Computed properties of TiZrC2 (P63mc)

TiZrC2 was built from TiSiC2 (P63mc; itself made from SiC by substitution) by replacing Si by Zr.

LDA: plane-wave DFT (VASP), gave the structure
PET-OMat-S: machine-learned potential, relaxed for itself
r2SCAN: meta-GGA DFT (GPAW), at the LDA geometry

Computing times, on virtual CPUs of a shared server
Method | k-points | One run
LDA (VASP) | 13×13×4 | not given
r2SCAN (GPAW) | 13×13×4 | 6.7 min on 2 CPUs
PET-OMat-S | n/a | under 1 s on 1 CPU
One run is the wall time to compute the 8-atom cell from scratch, at fixed geometry with those k-points, plus any analysis of its bands, orbitals and charges, which differs between methods.

The cell's proportions changed by 24% as it relaxed. The formation energy's elemental references include diamond-cubic C. In LDA, the valence edge lies off the points of symmetry and was only roughly located, which at times puts the hole mass 10% or more off.

The crystal is hexagonal (P63mc). Its primitive cell in extended XYZ format, in Å:
8
Lattice="3.6007 0 0 -1.8004 3.1183 0 0 0 9.7808" pbc="T T T"
C 1.8 1.039 7.346
C 0 2.079 2.455
C 0 0 4.614
C 0 0 9.505
Zr 0 0 6.893
Zr 0 0 2.002
Ti 1.8 1.039 9.277
Ti 0 2.079 4.386

Zr has 5 C at 2.13 to 2.61 Å; Ti has 4 C at 1.93 to 2.09 Å.

Property | Method and value
Band gap (eV) | LDA gives 0.41, r2SCAN gives 0.67
Formation energy (eV/atom) | LDA gives −0.286, PET-OMat-S gives −0.358
Volume per atom (Å³) | LDA gives 13.73, PET-OMat-S gives 14.36
Bulk modulus (GPa) | PET-OMat-S gives 149
Harmonic-mean electron mass (m_e) | LDA gives 0.276
Harmonic-mean hole mass (m_e) | LDA gives 0.57

In LDA the gap is indirect; the valence edge is mainly C p and Ti d; the conduction edge is mainly Ti d and Zr d.

At 0 K, PET-OMat-S finds no imaginary vibration in a supercell of 32 atoms.